Relaxed structures: Mg2LaZn3

In Mg2LaZn3, one Zn atom in 18 was replaced by Ni or Hg. All runs used one cell of 36 atoms, in which the atoms and the lattice relaxed.

Mg2LaZn3 (P6/mmm), relaxed in PBEsol:
{"group": "P6/mmm", "cell": {"a": 5.566, "c": 4.437}, "sites": [["La", "1a", 0, 0, 0], ["Mg", "2c", "1/3", "2/3", 0], ["Zn", "3g", 0, 0.5, 0.5]]}

Mg2LaZn3 (P6/mmm), relaxed in r2SCAN+rVV10:
{"group": "P6/mmm", "cell": {"a": 5.6, "c": 4.434}, "sites": [["La", "1a", 0, 0, 0], ["Mg", "2c", "1/3", "2/3", 0], ["Zn", "3g", 0, 0.5, 0.5]]}

Mg2LaZn3 (P6/mmm), relaxed in HSE06:
{"group": "P6/mmm", "cell": {"a": 5.672, "c": 4.503}, "sites": [["La", "1a", 0, 0, 0], ["Mg", "2c", "1/3", "2/3", 0], ["Zn", "3g", 0, 0.5, 0.5]]}

Mg2LaZn3 (P6/mmm), relaxed in HSE12:
{"group": "P6/mmm", "cell": {"a": 5.673, "c": 4.502}, "sites": [["La", "1a", 0, 0, 0], ["Mg", "2c", "1/3", "2/3", 0], ["Zn", "3g", 0, 0.5, 0.5]]}

Ni substituting for Zn in Mg2LaZn3 (P6/mmm), 1 in 18, relaxed in r2SCAN:
{"group": "Cmmm", "cell": {"a": 9.659, "b": 16.897, "c": 8.896}, "sites": [["La", "4k", 0, 0, 0.2523], ["La", "8n", 0, 0.3325, 0.2499], ["Mg", "8o", 0.1603, 0.5, 0.2453], ["Mg", "16r", 0.167, 0.1658, 0.2491], ["Ni", "2b", 0, 0.5, 0], ["Zn", "2c", 0, 0.5, 0.5], ["Zn", "4e", 0.25, 0.25, 0], ["Zn", "4f", 0.25, 0.25, 0.5], ["Zn", "4i", 0, 0.162, 0], ["Zn", "4j", 0, 0.1661, 0.5], ["Zn", "8p", 0.2295, 0.415, 0], ["Zn", "8q", 0.2496, 0.4183, 0.5]]}

Ni substituting for Zn in Mg2LaZn3 (P6/mmm), 1 in 18, relaxed in PBEsol:
{"group": "Cmmm", "cell": {"a": 9.557, "b": 16.726, "c": 8.867}, "sites": [["La", "4k", 0, 0, 0.2535], ["La", "8n", 0, 0.3322, 0.2513], ["Mg", "8o", 0.1603, 0.5, 0.2453], ["Mg", "16r", 0.167, 0.1657, 0.2491], ["Ni", "2b", 0, 0.5, 0], ["Zn", "2c", 0, 0.5, 0.5], ["Zn", "4e", 0.25, 0.25, 0], ["Zn", "4f", 0.25, 0.25, 0.5], ["Zn", "4i", 0, 0.1621, 0], ["Zn", "4j", 0, 0.1657, 0.5], ["Zn", "8p", 0.2256, 0.4136, 0], ["Zn", "8q", 0.25, 0.4184, 0.5]]}

Ni substituting for Zn in Mg2LaZn3 (P6/mmm), 1 in 18, relaxed in r2SCAN+rVV10:
{"group": "Cmmm", "cell": {"a": 9.612, "b": 16.813, "c": 8.867}, "sites": [["La", "4k", 0, 0, 0.2522], ["La", "8n", 0, 0.3326, 0.2501], ["Mg", "8o", 0.1605, 0.5, 0.2453], ["Mg", "16r", 0.1669, 0.1658, 0.2491], ["Ni", "2b", 0, 0.5, 0], ["Zn", "2c", 0, 0.5, 0.5], ["Zn", "4e", 0.25, 0.25, 0], ["Zn", "4f", 0.25, 0.25, 0.5], ["Zn", "4i", 0, 0.1619, 0], ["Zn", "4j", 0, 0.1662, 0.5], ["Zn", "8p", 0.2303, 0.4151, 0], ["Zn", "8q", 0.2494, 0.4182, 0.5]]}

Ni substituting for Zn in Mg2LaZn3 (P6/mmm), 1 in 18, relaxed in HSE06:
{"group": "Cmmm", "cell": {"a": 9.718, "b": 17.061, "c": 9.011}, "sites": [["La", "4k", 0, 0, 0.2539], ["La", "8n", 0, 0.3318, 0.252], ["Mg", "8o", 0.1586, 0.5, 0.2439], ["Mg", "16r", 0.1671, 0.1655, 0.2489], ["Ni", "2b", 0, 0.5, 0], ["Zn", "2c", 0, 0.5, 0.5], ["Zn", "4e", 0.25, 0.25, 0], ["Zn", "4f", 0.25, 0.25, 0.5], ["Zn", "4i", 0, 0.1611, 0], ["Zn", "4j", 0, 0.1653, 0.5], ["Zn", "8p", 0.2232, 0.4134, 0], ["Zn", "8q", 0.2499, 0.4189, 0.5]]}

Ni substituting for Zn in Mg2LaZn3 (P6/mmm), 1 in 18, relaxed in HSE12:
{"group": "Cmmm", "cell": {"a": 9.711, "b": 17.066, "c": 9.014}, "sites": [["La", "4k", 0, 0, 0.2536], ["La", "8n", 0, 0.3318, 0.252], ["Mg", "8o", 0.1584, 0.5, 0.2437], ["Mg", "16r", 0.1671, 0.1655, 0.2489], ["Ni", "2b", 0, 0.5, 0], ["Zn", "2c", 0, 0.5, 0.5], ["Zn", "4e", 0.25, 0.25, 0], ["Zn", "4f", 0.25, 0.25, 0.5], ["Zn", "4i", 0, 0.161, 0], ["Zn", "4j", 0, 0.1653, 0.5], ["Zn", "8p", 0.2235, 0.4136, 0], ["Zn", "8q", 0.2498, 0.4189, 0.5]]}

Hg substituting for Zn in Mg2LaZn3 (P6/mmm), 1 in 18, relaxed in r2SCAN:
{"group": "Cmmm", "cell": {"a": 9.806, "b": 16.886, "c": 8.922}, "sites": [["Hg", "2c", 0, 0.5, 0.5], ["La", "4k", 0, 0, 0.2477], ["La", "8n", 0, 0.3335, 0.2471], ["Mg", "8o", 0.1703, 0.5, 0.2479], ["Mg", "16r", 0.1665, 0.1671, 0.2494], ["Zn", "2b", 0, 0.5, 0], ["Zn", "4e", 0.25, 0.25, 0], ["Zn", "4f", 0.25, 0.25, 0.5], ["Zn", "4i", 0, 0.1689, 0], ["Zn", "4j", 0, 0.1714, 0.5], ["Zn", "8p", 0.2496, 0.4159, 0], ["Zn", "8q", 0.2365, 0.0818, 0.5]]}

Hg substituting for Zn in Mg2LaZn3 (P6/mmm), 1 in 18, relaxed in PBEsol:
{"group": "Cmmm", "cell": {"a": 9.703, "b": 16.702, "c": 8.899}, "sites": [["Hg", "2c", 0, 0.5, 0.5], ["La", "4k", 0, 0, 0.2474], ["La", "8n", 0, 0.3335, 0.247], ["Mg", "8o", 0.1703, 0.5, 0.2479], ["Mg", "16r", 0.1665, 0.1671, 0.2494], ["Zn", "2b", 0, 0.5, 0], ["Zn", "4e", 0.25, 0.25, 0], ["Zn", "4f", 0.25, 0.25, 0.5], ["Zn", "4i", 0, 0.1688, 0], ["Zn", "4j", 0, 0.1724, 0.5], ["Zn", "8p", 0.2497, 0.4159, 0], ["Zn", "8q", 0.2359, 0.0817, 0.5]]}

Hg substituting for Zn in Mg2LaZn3 (P6/mmm), 1 in 18, relaxed in r2SCAN+rVV10:
{"group": "Cmmm", "cell": {"a": 9.757, "b": 16.805, "c": 8.892}, "sites": [["Hg", "2c", 0, 0.5, 0.5], ["La", "4k", 0, 0, 0.2472], ["La", "8n", 0, 0.3335, 0.2477], ["Mg", "8o", 0.1703, 0.5, 0.2478], ["Mg", "16r", 0.1665, 0.1671, 0.2494], ["Zn", "2b", 0, 0.5, 0], ["Zn", "4e", 0.25, 0.25, 0], ["Zn", "4f", 0.25, 0.25, 0.5], ["Zn", "4i", 0, 0.1687, 0], ["Zn", "4j", 0, 0.1712, 0.5], ["Zn", "8p", 0.2499, 0.416, 0], ["Zn", "8q", 0.2371, 0.082, 0.5]]}

Hg substituting for Zn in Mg2LaZn3 (P6/mmm), 1 in 18, relaxed in HSE06:
{"group": "Cmmm", "cell": {"a": 9.874, "b": 17.02, "c": 9.027}, "sites": [["Hg", "2c", 0, 0.5, 0.5], ["La", "4k", 0, 0, 0.2479], ["La", "8n", 0, 0.3335, 0.2477], ["Mg", "8o", 0.1698, 0.5, 0.2484], ["Mg", "16r", 0.1665, 0.1671, 0.2494], ["Zn", "2b", 0, 0.5, 0], ["Zn", "4e", 0.25, 0.25, 0], ["Zn", "4f", 0.25, 0.25, 0.5], ["Zn", "4i", 0, 0.169, 0], ["Zn", "4j", 0, 0.172, 0.5], ["Zn", "8p", 0.2498, 0.4162, 0], ["Zn", "8q", 0.2378, 0.0818, 0.5]]}

Hg substituting for Zn in Mg2LaZn3 (P6/mmm), 1 in 18, relaxed in HSE12:
{"group": "Cmmm", "cell": {"a": 9.873, "b": 17.023, "c": 9.025}, "sites": [["Hg", "2c", 0, 0.5, 0.5], ["La", "4k", 0, 0, 0.248], ["La", "8n", 0, 0.3335, 0.2478], ["Mg", "8o", 0.1697, 0.5, 0.2483], ["Mg", "16r", 0.1665, 0.1671, 0.2494], ["Zn", "2b", 0, 0.5, 0], ["Zn", "4e", 0.25, 0.25, 0], ["Zn", "4f", 0.25, 0.25, 0.5], ["Zn", "4i", 0, 0.169, 0], ["Zn", "4j", 0, 0.1717, 0.5], ["Zn", "8p", 0.2498, 0.4162, 0], ["Zn", "8q", 0.2384, 0.0819, 0.5]]}
